Magnetic moments of V2TlO5 (Pmn21)

The starting structure is that of NaV2O5 (Pmn21), with Na replaced by Tl.

VASP relaxed the atoms and the lattice in PBE+U, with PBE PAW potentials (O, V_pv, Tl_d), a 520 eV cutoff, Gaussian smearing of 0.05 eV, U = 3.25 eV on V d and 6×4×2 k-points along the computed cell's own vectors. r2SCAN was run once at that geometry, with no U, from the same starting spins. The spins are collinear and spin–orbit coupling is left out, so no moment has an orbital part. An atom's moment is the part within a sphere round it, so the atoms' moments needn't add up to the cell's. In a test, such moments on V to Ni lay typically 0.2 to 0.4 μB from measured ordered moments. In a test, a search of spin orders like the one below ended with antiparallel spins for three in four known antiferromagnets, and with parallel ones for seven in eight ferromagnets.

Computing times, on virtual CPUs of a shared Intel Xeon server
Method | k-points | Work | Runs | Total CPU time
PBE+U (VASP) | 6×4×2 | 1 cell of 16 atoms, relaxed | 6 | 2 h
r2SCAN (VASP) | 6×4×2 | 1 cell of 16 atoms, fixed geometry | 1 | 62 min
A total includes any relaxation, mostly from another method's geometry, and further runs for band edges, spin states, other properties or references, whose cells and meshes can differ.

The atoms moved far, or the cell changed much in shape, as it relaxed. So its bonds may not be those of the starting structure. The PBE+U formation energy is against the pure elements, each relaxed by the same method but with no U on V. It includes the fitted corrections of Wang et al. (2021) that the Materials Project uses: −0.687 eV for each O and −1.700 eV for each V. In a test on known compounds, such values lay typically 0.05 eV per atom from measured enthalpies, and over 0.18 in one case of ten. It doesn't show whether the crystal is stable against other compounds.

The crystal is orthorhombic (Pmn21). Its 16-atom cell in fractional coordinates:
a, b, c = 3.721, 6.256, 11.336 Å; α, β, γ = 90°, 90°, 90°
O 0 0.525 0.9917
O 0.5 0.475 0.4917
O 0.5 0.4914 0.8184
O 0.5 0.5085 0.1781
O 0 0.4915 0.6781
O 0 0.5086 0.3184
O 0 0.1545 0.8607
O 0 0.1445 0.1409
O 0.5 0.8555 0.6409
O 0.5 0.8455 0.3607
V 0 0.41 0.1518
V 0.5 0.5842 0.3473
V 0 0.4158 0.8473
V 0.5 0.59 0.6518
Tl 0.5 0.9095 0.0107
Tl 0 0.0905 0.5107

Spin moments in μB, in the same order of atoms:
PBE+U: −0.05 −0.05 −0.01 −0.01 −0.01 −0.01 −0.01 −0.09 −0.09 −0.01 1.01 0.13 0.13 1.01 0.00 0.00
r2SCAN: −0.08 −0.08 −0.01 0.00 0.00 −0.01 −0.03 −0.10 −0.10 −0.03 0.89 0.28 0.28 0.89 0.00 0.00

Property | Method and value
Net spin moment of the 16-atom cell | PBE+U gives 2.00 μB, r2SCAN gives 2.00 μB
Formation energy | PBE+U gives −2.182 eV/atom
Volume | PBE+U gives 16.49 Å³ per atom

In PBE+U the state given has parallel spins, and a gap at the computed k-points. Its spins started with sizes of 3 μB on V. The crystal was first relaxed from a start with parallel spins, and one other pattern of signs was then tried at that geometry. The first state is the one given. The other had antiparallel spins that cancel, and lay 1 meV per atom of V above it. So small a difference leaves the true order open. The relaxation kept the symmetry of the atoms and their starting spins. Any distortions of under 0.02 Å were then averaged out.